Relaxed structures: GaS

A uniaxial stress strained GaS along [11-20]. Positive strain is tensile. The atoms and the rest of the lattice relaxed, so that the only stress is the imposed one.

GaS (R-3m), relaxed in LDA (SIESTA):
{"group": "R-3m", "cell": {"a": 3.552, "c": 22.57}, "sites": [["Ga", "6c", 0, 0, 0.0534], ["S", "6c", 0, 0, 0.2312]]}

GaS (R-3m), -1% uniaxial strain along [11-20], relaxed in r2SCAN+D3(BJ) (VASP):
{"group": "C2/m", "cell": {"a": 6.226, "b": 3.55, "c": 8.01, "beta": 104.98}, "sites": [["Ga", "4i", 0.0533, 0, 0.157], ["S", "4i", 0.2327, 0, 0.7044]]}

GaS (R-3m), -1% uniaxial strain along [11-20], relaxed in rev-vdW-DF2 (Quantum ESPRESSO):
{"group": "C2/m", "cell": {"a": 6.281, "b": 3.581, "c": 8.029, "beta": 105.1}, "sites": [["Ga", "4i", 0.0536, 0, 0.1576], ["S", "4i", 0.2318, 0, 0.7017]]}

GaS (R-3m), -1% uniaxial strain along [11-20], relaxed in LDA (SIESTA):
{"group": "C2/m", "cell": {"a": 6.168, "b": 3.516, "c": 7.813, "beta": 105.23}, "sites": [["Ga", "4i", 0.0542, 0, 0.1598], ["S", "4i", 0.229, 0, 0.6934]]}

GaS (R-3m), -2% uniaxial strain along [11-20], relaxed in r2SCAN+D3(BJ) (VASP):
{"group": "C2/m", "cell": {"a": 6.241, "b": 3.514, "c": 8.021, "beta": 104.92}, "sites": [["Ga", "4i", 0.054, 0, 0.1567], ["S", "4i", 0.2308, 0, 0.704]]}

GaS (R-3m), -2% uniaxial strain along [11-20], relaxed in rev-vdW-DF2 (Quantum ESPRESSO):
{"group": "C2/m", "cell": {"a": 6.296, "b": 3.545, "c": 8.044, "beta": 105.09}, "sites": [["Ga", "4i", 0.0545, 0, 0.1573], ["S", "4i", 0.2296, 0, 0.7014]]}

GaS (R-3m), -2% uniaxial strain along [11-20], relaxed in LDA (SIESTA):
{"group": "C2/m", "cell": {"a": 6.182, "b": 3.481, "c": 7.831, "beta": 105.21}, "sites": [["Ga", "4i", 0.0548, 0, 0.1594], ["S", "4i", 0.227, 0, 0.6933]]}

GaS (R-3m), -3% uniaxial strain along [11-20], relaxed in r2SCAN+D3(BJ) (VASP):
{"group": "C2/m", "cell": {"a": 6.256, "b": 3.478, "c": 8.025, "beta": 104.85}, "sites": [["Ga", "4i", 0.0541, 0, 0.1566], ["S", "4i", 0.2295, 0, 0.7035]]}

GaS (R-3m), -3% uniaxial strain along [11-20], relaxed in rev-vdW-DF2 (Quantum ESPRESSO):
{"group": "C2/m", "cell": {"a": 6.311, "b": 3.509, "c": 8.058, "beta": 105.08}, "sites": [["Ga", "4i", 0.0552, 0, 0.157], ["S", "4i", 0.2275, 0, 0.7012]]}

GaS (R-3m), -3% uniaxial strain along [11-20], relaxed in LDA (SIESTA):
{"group": "C2/m", "cell": {"a": 6.197, "b": 3.445, "c": 7.845, "beta": 105.15}, "sites": [["Ga", "4i", 0.0552, 0, 0.1591], ["S", "4i", 0.2253, 0, 0.693]]}

GaS (R-3m), -3% uniaxial strain along [11-20], other dimensions held, relaxed in r2SCAN+D3(BJ) (VASP):
{"group": "C2/m", "cell": {"a": 6.211, "b": 3.478, "c": 7.997, "beta": 105.0}, "sites": [["Ga", "4i", 0.0542, 0, 0.1571], ["S", "4i", 0.229, 0, 0.7018]]}

GaS (R-3m), -3% uniaxial strain along [11-20], other dimensions held, relaxed in rev-vdW-DF2 (Quantum ESPRESSO):
{"group": "C2/m", "cell": {"a": 6.265, "b": 3.509, "c": 8.014, "beta": 105.11}, "sites": [["Ga", "4i", 0.055, 0, 0.1576], ["S", "4i", 0.2277, 0, 0.6991]]}

GaS (R-3m), -3% uniaxial strain along [11-20], other dimensions held, relaxed in LDA (SIESTA):
{"group": "C2/m", "cell": {"a": 6.152, "b": 3.445, "c": 7.799, "beta": 105.25}, "sites": [["Ga", "4i", 0.0554, 0, 0.1598], ["S", "4i", 0.2249, 0, 0.6908]]}
